Ti2ZrNbGe2Si6 (C222)

This crystal was modelled from TiVGeSi3 (C222; itself made from TiSi2 by substitution) by replacing V by Zr, then replacing Zr by Nb, then replacing 50% of the Nb by Zr in an ordered pattern.

Method
PBEsol: plane-wave DFT, gave the structure
PET-MAD-S 1.6: machine-learned potential, relaxed for itself
r2SCAN+D3(BJ)-ATM: meta-GGA DFT, relaxed for itself

Computing times, on virtual CPUs of a shared Intel Xeon (Granite Rapids) server
Method | k-points | One run
PBEsol | 8×8×4 | 3.8 min on 1 CPU
r2SCAN+D3(BJ)-ATM | 8×8×4 | 90 s on 1 CPU
PET-MAD-S 1.6 | n/a | under 1 s on 1 CPU
One run is the wall time to compute the 12-atom cell from scratch, at fixed geometry with those k-points, plus any analysis of its bands, orbitals and charges, which differs between methods.

The density of states is a broadened average over interpolated bands, and can be 20% or more from the value at the Fermi level itself.

Properties
Method | Formation energy (eV/atom) | Volume per atom (Å³) | Bulk modulus (GPa) | Density of states within 0.4 eV of E_F (states/eV per atom)
PBEsol | −0.608 | 14.96 | n/a | 0.29
PET-MAD-S 1.6 | −0.482 | 15.20 | 126 | n/a
r2SCAN+D3(BJ)-ATM | −0.510 | 15.04 | n/a | 0.27

It has no band gap in PBEsol.

Stability
At 0 K, PET-MAD-S 1.6 finds no imaginary vibration in a supercell of 48 atoms. Its PBEsol energy of mixing from TiNbGeSi3 and TiZrGeSi3 in the C222 structure is −3 meV/atom.

Structure
data_Ti2ZrNbGe2Si6
_symmetry_space_group_name_H-M 'C222'
_symmetry_Int_Tables_number 21
_cell_length_a 4.898
_cell_length_b 8.697
_cell_length_c 8.426
_cell_angle_alpha 90
_cell_angle_beta 90
_cell_angle_gamma 90
loop_
_atom_site_label
_atom_site_fract_x
_atom_site_fract_y
_atom_site_fract_z
Si1 0.25 0.75 0.0875
Si2 0 0.5 0.1585
Si3 0 0 0.33
Ti1 0.25 0.25 0.245
Zr1 0 0.5 0.5
Nb1 0 0 0
Ge1 0.25 0.25 0.5946